Monoclinic Sr3RhC3P2N from first principles

Sr3RhC3P2N was modelled from Sr3CoC3N3 (P63/m) by replacing 66.7% of the N by P in an ordered pattern, then replacing Co by Rh.

Method
Structure relaxed by HSE06 in our DFT code. Relaxed separately: r2SCAN (our DFT code) and the machine-learned potential SevenNet-l3i5.

Computing times, on virtual CPUs of a shared AMD EPYC server
Method | k-points | One run
HSE06 (our DFT code) | 3×3×4 | 1.8 min on 4 CPUs
HSE06 (VASP) | 2×2×3 | not given
r2SCAN (our DFT code) | 3×3×4 | 2.2 min on 1 CPU
LAK (VASP) | 3×3×4 | not given
mTASK (VASP) | 3×3×4 | not given
SCAN0 (VASP) | 2×2×2 | not given
SevenNet-l3i5 | n/a | under 1 s on 1 CPU
One run is the wall time to compute the 20-atom cell from scratch, at fixed geometry with those k-points, plus any analysis of its bands, orbitals and charges, which differs between methods. Semilocal runs correct the energies, forces and stresses of HSE06 (VASP) for a coarse k-mesh, and a single run's time leaves them out.

The formation energy's elemental references include diamond-cubic C and orthorhombic P.

Properties
Method | Band gap (eV) | Formation energy (eV/atom) | Volume per atom (Å³) | Bulk modulus (GPa)
HSE06 | 0.54 | −0.344 | 21.60 | n/a
r2SCAN | 0.26 | −0.464 | 21.64 | n/a
SevenNet-l3i5 | n/a | −0.364 | 23.03 | 32

In HSE06 the gap is indirect; the conduction edge is mainly C p and P p. SCAN0 typically makes a semiconductor's gap 0.7 eV too wide. The hybrid SCAN0 in the program VASP disagrees on the band gap, giving 1.19 eV.

Stability
At 0 K, PBEsol in our DFT code finds no imaginary vibration at the zone centre.

Structure
The crystal is monoclinic (Pm). Its primitive cell in fractional coordinates:
a, b, c = 9.247, 9.656, 5.679 Å; α, β, γ = 90°, 90°, 121.55°
C 0.1397 0.6808 0.25
C 0.8463 0.2921 0.75
C 0.4543 0.1574 0.75
C 0.5508 0.8931 0.25
C 0.317 0.4771 0.25
C 0.7139 0.5472 0.75
N 0.9968 0.6539 0.25
N 0.6727 0.0294 0.25
P 0.9764 0.2218 0.75
P 0.2492 0.0132 0.75
P 0.2556 0.2794 0.25
P 0.7727 0.7439 0.75
Rh 0.3468 0.6822 0.25
Rh 0.6735 0.3368 0.75
Sr 0.3895 0.0639 0.25
Sr 0.5965 0.9494 0.75
Sr 0.3583 0.4099 0.75
Sr 0.6867 0.6005 0.25
Sr 0.9402 0.3209 0.25
Sr 0.0632 0.6468 0.75